Computed properties of BaRuV2O8 (P-3m1)

The starting structure is a calculated one from the Alexandria database (agm004876878).

Method
Structure relaxed by r2SCAN in our DFT code. Relaxed separately: PBEsol (our DFT code) and the machine-learned potential MACE-MPA-0.

Computing times, on virtual CPUs of a shared AMD EPYC server
Method | k-points | One run
r2SCAN (our DFT code) | 6×6×4 | 70 s on 1 CPU
r2SCAN (VASP) | 6×6×4 | not given
PBEsol (our DFT code) | 6×6×4 | 53 s on 1 CPU
r2SCAN+D3(BJ)-ATM (our DFT code) | 6×6×4 | 48 s on 1 CPU
HSE06 (VASP) | 4×4×2 | not given
MACE-MPA-0 | n/a | under 1 s on 1 CPU
PBEsol+DMFT (w2dynamics) | 8×8×6 | not given
One run is the wall time to compute the 12-atom cell from scratch, at fixed geometry with those k-points, plus any analysis of its bands, orbitals and charges, which differs between methods. DMFT's k-points and times are for primitive cells, which can have fewer atoms, and one run covers its bands and all the iterations of its loop.

r2SCAN tends to overstate a metal's moments. Bulk BaRuV2O8 was computed with parallel spins. At its relaxed geometry under PBEsol, the lower of two antiparallel starts ends within 15 meV per magnetic atom, so the true order is left open.

Structure
The crystal is trigonal (P-3m1). Its primitive cell in fractional coordinates:
a, b, c = 5.509, 5.509, 7.143 Å; α, β, γ = 90°, 90°, 120°
O 0.3333 0.6667 0.0291
O 0.6667 0.3333 0.9709
O 0.1608 0.3217 0.3331
O 0.8392 0.6783 0.6669
O 0.6783 0.8392 0.3331
O 0.3217 0.1608 0.6669
O 0.1608 0.8392 0.3331
O 0.8392 0.1608 0.6669
V 0.3333 0.6667 0.2599
V 0.6667 0.3333 0.7401
Ru 0 0 0.5
Ba 0 0 0

Properties
Formation energy (eV/atom): r2SCAN gives −2.391, PBEsol gives −2.233
Spin moment per atom (μB): r2SCAN gives 0.17, PBEsol gives 0.17
Volume per atom (Å³): r2SCAN gives 15.65, PBEsol gives 15.36, MACE-MPA-0 gives 16.46
Bulk modulus (GPa): PBEsol gives 75, MACE-MPA-0 gives 65

It has no band gap in r2SCAN. The hybrid HISS in our DFT code has no result, as its electronic state failed the program's own checks. The hybrid HSE06 in our DFT code has no result, as its electronic state failed the program's own checks. Dynamical mean-field theory (PBEsol+DMFT in w2dynamics; U = 4.8 eV and J = 0.62 eV on Ru d; a static U of 8 eV on O p) describes the paramagnet at 600 K. Such results depend on U and J, and a gap is typically 0.6 eV off. The paramagnet is an insulator, whose states are 66% Ru d just below the gap and 70% just above. It has a gap of about 0.3 eV and unscreened d moments of up to 1.6 μB.

Stability
At 0 K, PBEsol finds no imaginary vibration at the zone centre, though MACE-MPA-0 finds a vibration that is very soft or unstable.